Relaxed structures: WTi4C5

Biaxial strain was applied to WTi4C5 in the (0001) plane. Positive strain is tensile. Indices refer to the conventional cell of the ordered crystal (R-3m). On the cubic axes of the simpler crystal in which Ti and W aren't told apart, (0001) is of the type {111}. The atoms and the rest of the lattice relaxed, so that the only stress is the imposed one.

WTi4C5 (R-3m), -0.75% biaxial strain in the (0001) plane, relaxed in PBEsol (VASP):
{"group": "R-3m", "cell": {"a": 3.016, "c": 37.562}, "sites": [["C", "3a", 0, 0, 0], ["C", "6c", 0, 0, 0.2003], ["C", "6c", 0, 0, 0.3999], ["Ti", "6c", 0, 0, 0.0993], ["Ti", "6c", 0, 0, 0.3003], ["W", "3b", 0, 0, 0.5]]}

WTi4C5 (R-3m), -1.5% biaxial strain in the (0001) plane, relaxed in PBEsol (VASP):
{"group": "R-3m", "cell": {"a": 2.993, "c": 37.737}, "sites": [["C", "3a", 0, 0, 0], ["C", "6c", 0, 0, 0.2004], ["C", "6c", 0, 0, 0.3999], ["Ti", "6c", 0, 0, 0.0992], ["Ti", "6c", 0, 0, 0.3004], ["W", "3b", 0, 0, 0.5]]}

WTi4C5 (R-3m), -2.25% biaxial strain in the (0001) plane, relaxed in PBEsol (VASP):
{"group": "R-3m", "cell": {"a": 2.97, "c": 37.915}, "sites": [["C", "3a", 0, 0, 0], ["C", "6c", 0, 0, 0.2005], ["C", "6c", 0, 0, 0.3999], ["Ti", "6c", 0, 0, 0.0991], ["Ti", "6c", 0, 0, 0.3004], ["W", "3b", 0, 0, 0.5]]}

WTi4C5 (R-3m), -2.25% biaxial strain in the (0001) plane, relaxed in LAK (VASP):
{"group": "R-3m", "cell": {"a": 3.011, "c": 38.37}, "sites": [["C", "3a", 0, 0, 0], ["C", "6c", 0, 0, 0.2001], ["C", "6c", 0, 0, 0.4001], ["Ti", "6c", 0, 0, 0.0995], ["Ti", "6c", 0, 0, 0.3003], ["W", "3b", 0, 0, 0.5]]}

WTi4C5 (R-3m), -2.25% biaxial strain in the (0001) plane, relaxed in PBE (CP2K):
{"group": "R-3m", "cell": {"a": 2.99, "c": 38.131}, "sites": [["C", "3a", 0, 0, 0], ["C", "6c", 0, 0, 0.2002], ["C", "6c", 0, 0, 0.4], ["Ti", "6c", 0, 0, 0.0992], ["Ti", "6c", 0, 0, 0.3003], ["W", "3b", 0, 0, 0.5]]}

WTi4C5 (R-3m), -2.25% biaxial strain in the (0001) plane, other dimensions held, relaxed in PBEsol (VASP):
{"group": "R-3m", "cell": {"a": 2.97, "c": 37.387}, "sites": [["C", "3a", 0, 0, 0], ["C", "6c", 0, 0, 0.2006], ["C", "6c", 0, 0, 0.3998], ["Ti", "6c", 0, 0, 0.0991], ["Ti", "6c", 0, 0, 0.3004], ["W", "3b", 0, 0, 0.5]]}
